Relaxed structures: Al3B2P4As

In Al3B2P4As, one Al atom in 21 (next to 1 As and 3 P) was replaced by Si, Ge or In. All runs used one cell of 70 atoms, in which the atoms and the lattice relaxed.

Al3B2P4As (Cm), relaxed in r2SCAN:
{"group": "Cm", "cell": {"a": 12.204, "b": 3.586, "c": 8.923, "beta": 119.15}, "sites": [["Al", "2a", 0.0988, 0.5, 0.3861], ["Al", "2a", 0.193, 0, 0.7904], ["Al", "2a", 0.3001, 0.5, 0.2181], ["As", "2a", 0.3201, 0.5, 0.9626], ["B", "2a", 0.4012, 0, 0.6158], ["B", "2a", 0.4974, 0.5, 0.9792], ["P", "2a", 0.0794, 0.5, 0.1072], ["P", "2a", 0.2193, 0, 0.547], ["P", "2a", 0.4074, 0, 0.396], ["P", "2a", 0.484, 0.5, 0.7476]]}

Al3B2P4As (Cm), relaxed in r2SCAN+SOC:
{"group": "Cm", "cell": {"a": 12.203, "b": 3.586, "c": 8.923, "beta": 119.15}, "sites": [["Al", "2a", 0.0988, 0.5, 0.3861], ["Al", "2a", 0.193, 0, 0.7903], ["Al", "2a", 0.3, 0.5, 0.2181], ["As", "2a", 0.3201, 0.5, 0.9626], ["B", "2a", 0.4012, 0, 0.6158], ["B", "2a", 0.4974, 0.5, 0.9792], ["P", "2a", 0.0794, 0.5, 0.1072], ["P", "2a", 0.2193, 0, 0.547], ["P", "2a", 0.4073, 0, 0.396], ["P", "2a", 0.4839, 0.5, 0.7476]]}

Al3B2P4As (Cm), relaxed in B3LYP:
{"group": "Cm", "cell": {"a": 12.274, "b": 3.625, "c": 8.981, "beta": 119.18}, "sites": [["Al", "2a", 0.0993, 0.5, 0.3876], ["Al", "2a", 0.1938, 0, 0.7912], ["Al", "2a", 0.3002, 0.5, 0.2181], ["As", "2a", 0.3195, 0.5, 0.962], ["B", "2a", 0.4004, 0, 0.6142], ["B", "2a", 0.4973, 0.5, 0.9793], ["P", "2a", 0.0799, 0.5, 0.1088], ["P", "2a", 0.2185, 0, 0.547], ["P", "2a", 0.4065, 0, 0.3943], ["P", "2a", 0.4843, 0.5, 0.7475]]}

Si substituting for Al (next to 1 As and 3 P) in Al3B2P4As (Cm), 1 in 21, relaxed in r2SCAN:
70
Lattice="-6.0967 -8.9686 -0.0368 -7.8026 -0.0028 -7.8073 4.3892 -7.1766 -7.7413" pbc="T T T"
P -8.956 -14.356 -14.724
Si -6.812 -14.352 -13.863
Al -6.821 -10.753 -13.896
Al -3.909 -8.978 -12.555
P -6.3 -12.599 -12.544
P -6.284 -8.991 -12.478
Al -3.922 -5.384 -12.533
P -9.247 -12.553 -11.345
P -3.149 -10.77 -11.301
P -9.24 -8.963 -11.321
P -3.159 -7.179 -11.298
B -7.333 -12.588 -10.811
B -1.229 -10.759 -10.75
B -7.325 -8.981 -10.775
B -1.24 -7.148 -10.773
B -7.327 -5.389 -10.771
P -6.877 -10.784 -9.783
P -6.898 -3.591 -9.767
P -0.786 -8.953 -9.75
P -6.916 -7.185 -9.749
P -0.79 -5.384 -9.745
Al -4.523 -14.352 -9.411
Al -4.518 -10.777 -9.403
Al -10.642 -8.99 -9.448
Al -4.549 -7.178 -9.404
Al -4.538 -3.593 -9.422
As -3.707 -12.571 -8.057
As -9.819 -10.771 -8.12
As -3.733 -8.97 -8.078
As -9.87 -7.178 -8.071
As -3.732 -5.382 -8.08
As -9.827 -3.586 -8.113
B -7.732 -10.789 -7.982
As 2.388 -7.165 -8.023
B -7.742 -3.592 -7.97
B -1.614 -12.534 -7.927
B -1.645 -8.945 -7.949
B -7.752 -7.184 -7.935
B -1.644 -5.382 -7.944
P -1.216 -10.739 -6.952
P -7.301 -8.986 -6.99
P -1.206 -7.169 -6.951
P -7.302 -5.383 -6.981
P -7.3 -1.806 -6.976
P -1.202 -3.6 -6.944
Al -5.101 -12.56 -6.095
Al -5.099 -8.964 -6.1
Al 0.992 -7.191 -6.062
Al -5.097 -5.374 -6.1
Al -5.103 -1.807 -6.124
Al -2.208 -10.748 -4.782
Al -8.28 -8.965 -4.833
P -10.693 -8.929 -4.803
Al -2.2 -7.175 -4.785
Al -8.279 -5.39 -4.827
Al -2.198 -3.596 -4.778
P -4.584 -10.76 -4.716
P -4.577 -7.17 -4.712
P 1.506 -5.394 -4.678
P -4.575 -3.573 -4.71
P -7.533 -7.178 -3.56
P -1.439 -5.392 -3.511
P -1.445 -1.793 -3.53
B -5.623 -10.76 -3.011
B -5.615 -7.173 -3.006
P -5.184 -8.97 -1.997
P -5.188 -5.376 -1.995
Al -2.842 -5.363 -1.639
Al -2.816 -1.777 -1.636
B -6.004 -8.987 -0.19

Si substituting for Al (next to 1 As and 3 P) in Al3B2P4As (Cm), 1 in 21, relaxed in PBEsol (doubtful: it relaxed to a cell whose proportions differ from the given one's by over 8%):
70
Lattice="-6.0831 -8.8999 -0.0364 -7.7877 -0.0009 -7.7874 4.3782 -7.1206 -7.7172" pbc="T T T"
P -8.943 -14.238 -14.697
Si -6.805 -14.24 -13.814
Al -6.813 -10.663 -13.848
P -6.293 -12.496 -12.487
Al -3.9 -8.906 -12.533
Al -3.92 -5.34 -12.512
P -6.269 -8.92 -12.415
P -9.213 -12.453 -11.32
P -3.13 -10.683 -11.267
P -9.206 -8.891 -11.293
P -3.142 -7.121 -11.266
B -7.316 -12.487 -10.769
B -1.228 -10.678 -10.706
B -7.309 -8.908 -10.731
B -1.238 -7.095 -10.732
B -7.316 -5.345 -10.73
P -6.876 -10.699 -9.759
P -0.801 -8.886 -9.727
P -6.919 -7.125 -9.724
P -0.803 -5.341 -9.718
P -6.897 -3.561 -9.745
Al -4.527 -14.244 -9.395
Al -4.521 -10.695 -9.385
Al -10.633 -8.919 -9.437
Al -4.556 -7.121 -9.389
Al -4.541 -3.565 -9.413
As -9.789 -10.69 -8.093
As -9.797 -3.553 -8.085
As -3.689 -12.478 -8.02
B -7.711 -10.703 -7.963
As -3.719 -8.898 -8.046
As -9.844 -7.121 -8.041
As 2.396 -7.106 -7.984
As -3.716 -5.338 -8.049
B -7.721 -3.564 -7.953
B -1.604 -12.441 -7.902
B -1.64 -8.877 -7.933
B -7.739 -7.128 -7.917
B -1.636 -5.341 -7.923
P -7.283 -8.916 -6.989
P -1.202 -7.116 -6.953
P -7.285 -5.34 -6.98
P -7.288 -1.793 -6.977
P -1.21 -10.653 -6.95
P -1.2 -3.571 -6.947
Al -5.099 -12.463 -6.065
Al -5.095 -8.893 -6.071
Al -5.092 -5.329 -6.072
Al -5.1 -1.797 -6.102
Al 0.982 -7.139 -6.032
Al -2.204 -10.662 -4.783
P -10.677 -8.865 -4.77
Al -8.266 -8.899 -4.835
Al -2.195 -7.12 -4.789
Al -8.261 -5.345 -4.827
Al -2.191 -3.57 -4.781
P -4.576 -10.677 -4.676
P -4.567 -7.111 -4.675
P -4.562 -3.544 -4.672
P 1.498 -5.353 -4.64
P -7.504 -7.124 -3.555
P -1.423 -5.352 -3.505
P -1.43 -1.78 -3.522
B -5.614 -10.677 -2.988
B -5.604 -7.117 -2.985
P -5.188 -8.9 -1.991
P -5.189 -5.335 -1.99
Al -2.847 -5.321 -1.647
Al -2.822 -1.758 -1.642
B -5.98 -8.912 -0.186

Ge substituting for Al (next to 1 As and 3 P) in Al3B2P4As (Cm), 1 in 21, relaxed in r2SCAN:
70
Lattice="-6.097 -8.9768 -0.0347 -7.8066 0.0015 -7.8135 4.3908 -7.1823 -7.7428" pbc="T T T"
P -9.02 -14.363 -14.739
Ge -6.81 -14.362 -13.871
Al -6.825 -10.746 -13.891
Al -3.908 -8.98 -12.56
P -6.283 -12.559 -12.514
P -6.282 -8.983 -12.482
Al -3.933 -5.384 -12.533
P -9.24 -12.562 -11.353
P -3.145 -10.771 -11.305
P -9.24 -8.97 -11.341
P -3.149 -7.18 -11.31
B -7.33 -12.585 -10.803
B -1.227 -10.77 -10.759
B -7.328 -8.979 -10.784
B -1.235 -7.165 -10.766
B -7.335 -5.385 -10.78
P -6.887 -10.779 -9.782
P -6.91 -7.183 -9.765
P -6.896 -3.589 -9.773
P -0.791 -8.972 -9.747
P -0.797 -5.386 -9.747
Al -10.645 -9.008 -9.47
Al -4.53 -14.364 -9.42
Al -4.527 -10.778 -9.414
Al -4.543 -7.181 -9.417
Al -4.536 -3.595 -9.43
As -3.723 -12.577 -8.061
As -9.825 -10.779 -8.115
As -3.736 -8.975 -8.078
As -9.848 -7.18 -8.137
As -3.732 -5.385 -8.08
As -9.832 -3.583 -8.109
B -7.736 -10.784 -7.98
B -7.746 -7.184 -7.951
As 2.376 -7.174 -8.026
B -7.743 -3.595 -7.976
B -1.629 -12.551 -7.932
B -1.647 -8.957 -7.947
B -1.642 -5.385 -7.942
P -1.21 -10.756 -6.954
P -7.3 -8.983 -6.985
P -1.206 -7.177 -6.95
P -7.302 -5.386 -6.978
P -1.204 -3.594 -6.951
P -7.311 -1.801 -6.982
Al -5.107 -12.568 -6.088
Al -5.1 -8.973 -6.094
Al 0.989 -7.189 -6.055
Al -5.097 -5.384 -6.096
Al -5.113 -1.818 -6.12
Al -2.205 -10.764 -4.785
P -10.677 -8.984 -4.772
Al -8.273 -8.976 -4.824
Al -2.2 -7.18 -4.786
Al -8.271 -5.388 -4.819
Al -2.197 -3.597 -4.786
P -4.58 -10.771 -4.712
P -4.577 -7.179 -4.71
P 1.505 -5.392 -4.673
P -4.573 -3.583 -4.714
P -7.531 -7.183 -3.562
P -1.439 -5.391 -3.524
P -1.443 -1.8 -3.531
B -5.624 -10.775 -3.012
B -5.616 -7.178 -3.005
P -5.186 -8.981 -1.999
P -5.192 -5.377 -1.992
Al -2.843 -5.353 -1.655
Al -2.823 -1.785 -1.641
B -6.016 -8.992 -0.196

In substituting for Al (next to 1 As and 3 P) in Al3B2P4As (Cm), 1 in 21, relaxed in r2SCAN:
70
Lattice="-6.1162 -8.9845 -0.0384 -7.8285 -0.0035 -7.8586 4.3954 -7.1852 -7.7843" pbc="T T T"
P -9.173 -14.379 -14.864
In -6.834 -14.376 -13.984
Al -6.846 -10.765 -13.949
P -6.308 -8.965 -12.573
Al -3.924 -8.983 -12.63
Al -3.934 -5.391 -12.617
P -6.267 -12.483 -12.493
P -9.267 -12.581 -11.401
P -3.147 -10.772 -11.366
P -9.266 -8.997 -11.433
P -3.14 -7.192 -11.377
B -7.351 -8.979 -10.865
B -7.347 -5.389 -10.862
B -7.352 -12.561 -10.831
B -1.235 -10.781 -10.817
B -1.23 -7.205 -10.794
P -6.931 -10.765 -9.811
P -0.81 -8.997 -9.767
P -6.892 -7.187 -9.837
P -0.806 -5.39 -9.778
P -6.91 -3.601 -9.819
Al -4.562 -14.373 -9.48
Al -4.563 -10.768 -9.487
Al -10.663 -9.011 -9.547
Al -4.531 -7.186 -9.487
Al -4.544 -3.593 -9.468
As -9.803 -7.19 -8.303
As -9.876 -10.774 -8.151
As -9.868 -3.608 -8.151
As -3.783 -12.565 -8.143
As -3.755 -8.985 -8.125
As 2.333 -7.197 -8.103
As -3.753 -5.392 -8.124
B -1.692 -12.579 -7.999
B -7.78 -10.767 -8.012
B -1.662 -8.996 -7.969
B -7.74 -7.186 -8.037
B -1.66 -5.387 -7.978
B -7.771 -3.595 -8.018
P -1.226 -10.797 -6.98
P -7.336 -8.979 -7.013
P -1.221 -7.187 -6.978
P -7.336 -5.393 -7.018
P -1.218 -3.583 -6.982
P -7.334 -1.795 -7.016
Al -5.13 -12.571 -6.139
Al -5.125 -8.989 -6.137
Al 0.984 -7.17 -6.1
Al -5.126 -5.406 -6.137
Al -5.128 -1.817 -6.124
Al -2.208 -10.793 -4.813
Al -8.297 -8.996 -4.827
Al -2.209 -7.185 -4.809
Al -8.3 -5.381 -4.831
Al -2.208 -3.585 -4.818
P -4.592 -10.784 -4.744
P -4.591 -7.198 -4.747
P 1.519 -5.378 -4.708
P -4.594 -3.618 -4.746
P -4.541 -0.1 -4.67
P -7.556 -7.189 -3.581
P -1.435 -5.378 -3.569
P -1.427 -1.81 -3.537
B -5.629 -10.793 -3.032
B -5.636 -7.19 -3.042
P -5.209 -8.987 -2.007
P -5.208 -5.395 -2.004
Al -2.834 -5.365 -1.687
Al -2.84 -1.815 -1.655
B -6.088 -8.989 -0.214

In substituting for Al (next to 1 As and 3 P) in Al3B2P4As (Cm), 1 in 21, relaxed in PBEsol (doubtful: it relaxed to a cell whose proportions differ from the given one's by over 8%):
70
Lattice="-6.0972 -8.9159 -0.0402 -7.8109 -0.0006 -7.8429 4.3816 -7.1319 -7.7623" pbc="T T T"
P -9.146 -14.267 -14.85
In -6.818 -14.266 -13.948
Al -6.838 -10.681 -13.908
Al -3.917 -8.914 -12.615
Al -3.926 -5.348 -12.601
P -6.296 -8.892 -12.516
P -6.252 -12.387 -12.441
P -9.23 -12.484 -11.377
P -9.227 -8.925 -11.412
P -3.118 -7.134 -11.354
P -3.128 -10.689 -11.341
B -7.334 -12.468 -10.791
B -1.234 -10.696 -10.774
B -7.332 -8.912 -10.824
B -1.229 -7.146 -10.751
B -7.331 -5.345 -10.82
P -6.923 -10.685 -9.792
P -6.892 -7.132 -9.819
P -0.821 -5.348 -9.753
P -6.906 -3.569 -9.799
P -0.82 -8.927 -9.743
Al -4.556 -14.265 -9.47
Al -4.561 -10.684 -9.479
Al -10.645 -8.948 -9.545
Al -4.53 -7.131 -9.479
Al -4.544 -3.564 -9.455
As -9.773 -7.133 -8.288
As -3.766 -12.469 -8.115
As -9.843 -10.69 -8.123
As -3.739 -8.914 -8.099
As 2.334 -7.144 -8.072
As -3.737 -5.351 -8.097
As -9.836 -3.575 -8.124
B -1.685 -12.484 -7.985
B -7.756 -10.683 -8
B -1.657 -8.929 -7.953
B -7.72 -7.131 -8.024
B -1.655 -5.348 -7.959
B -7.748 -3.569 -8.004
P -1.225 -10.718 -6.985
P -7.317 -8.908 -7.019
P -1.223 -7.135 -6.981
P -7.317 -5.354 -7.026
P -1.221 -3.554 -6.99
P -7.322 -1.779 -7.029
Al -5.122 -12.475 -6.116
Al -5.116 -8.921 -6.114
Al 0.976 -7.114 -6.075
Al -5.118 -5.366 -6.114
Al -5.126 -1.802 -6.102
Al -2.201 -10.713 -4.817
Al -8.27 -8.925 -4.832
Al -2.204 -7.13 -4.811
Al -8.276 -5.339 -4.839
Al -2.203 -3.557 -4.823
P -4.58 -10.7 -4.708
P -4.582 -7.143 -4.708
P 1.513 -5.335 -4.667
P -4.584 -3.588 -4.708
P -4.529 -0.096 -4.638
P -7.515 -7.129 -3.576
P -1.417 -5.336 -3.564
P -1.411 -1.794 -3.532
B -5.611 -10.71 -3.011
B -5.615 -7.136 -3.015
P -5.203 -8.921 -2.003
P -5.207 -5.35 -2.005
Al -2.836 -5.318 -1.699
Al -2.841 -1.802 -1.665
B -6.065 -8.92 -0.219
